Co3Ni5B4 (Pm)

The starting structure is that of Ni2B (I4/mcm), with 3/8 of the Ni replaced by Co in one ordered arrangement.

Method
We optimised the atoms and lattice with plane-wave PBEsol in VASP, keeping the symmetry. For comparison we relaxed it with the machine-learned potential SevenNet-0.

Computing times, on virtual CPUs of a shared server
Method | k-points | One run
PBEsol (VASP) | 7×8×7 | 4.4 min on 16 CPUs
SevenNet-0 | n/a | under 1 s on 1 CPU
One run is the wall time to compute the 12-atom cell from scratch, at fixed geometry with those k-points, plus any analysis of its bands, orbitals and charges, which differs between methods.

The density of states is a broadened average over interpolated bands, and can be 20% or more from the value at the Fermi level itself. Bulk Co3Ni5B4 was computed with parallel spins. At its relaxed geometry under PBEsol, one antiparallel start ends within 15 meV per magnetic atom, so the true order is left open.

Structure
data_Co3Ni5B4
_symmetry_space_group_name_H-M 'Pm'
_symmetry_Int_Tables_number 6
_cell_length_a 4.92
_cell_length_b 4.171
_cell_length_c 4.921
_cell_angle_alpha 90
_cell_angle_beta 90.04
_cell_angle_gamma 90
loop_
_atom_site_label
_atom_site_fract_x
_atom_site_fract_y
_atom_site_fract_z
B1 0.0008 0.2569 0.9993
B2 0.4975 0.2566 0.4958
Co1 0.3308 0.5 0.1681
Co2 0.6697 0 0.1697
Co3 0.1696 0.5 0.6683
Ni1 0.8347 0.5 0.3354
Ni2 0.1693 0 0.3305
Ni3 0.8311 0 0.6681
Ni4 0.3338 0 0.8341
Ni5 0.6642 0.5 0.8356

Properties
Property | PBEsol | SevenNet-0
Formation energy (eV/atom) | −0.317 | −0.292
Spin moment per atom (μB) | 0.09 | n/a
Volume per atom (Å³) | 8.41 | 8.77
Bulk modulus (GPa) | n/a | 237
Density of states within 0.4 eV of E_F (states/eV per atom) | 0.89 | n/a

It has no band gap in PBEsol, and the states at the Fermi level are mainly Co d and Ni d. PBEsol in the program GPAW has no result, as it didn't converge within the allowed steps.

Stability
At 0 K, SevenNet-0 finds no imaginary vibration at the zone centre.